Relaxed structures: PbGeCSe

In PbGeCSe, every Se atom was replaced by S or Te. Each began in the structure of PbGeCSe, and the atoms and the lattice relaxed within its symmetry.

PbGeCSe (P3m1), unstable to distortion according to a learned potential, relaxed in rev-vdW-DF2 (VASP):
{"group": "P3m1", "cell": {"a": 3.252, "c": 8.748}, "sites": [["C", "1a", 0, 0, 0.904], ["Ge", "1c", "2/3", "1/3", 0.9678], ["Pb", "1a", 0, 0, 0.6243], ["Se", "1c", "2/3", "1/3", 0.2539]]}

PbGeCTe (P3m1), held on the lattice of PbGeCSe, relaxed in rev-vdW-DF2 (VASP):
{"group": "P3m1", "cell": {"a": 3.252, "c": 8.75}, "sites": [["C", "1a", 0, 0, 0.8999], ["Ge", "1c", "2/3", "1/3", 0.9594], ["Pb", "1a", 0, 0, 0.6223], ["Te", "1c", "2/3", "1/3", 0.2684]]}
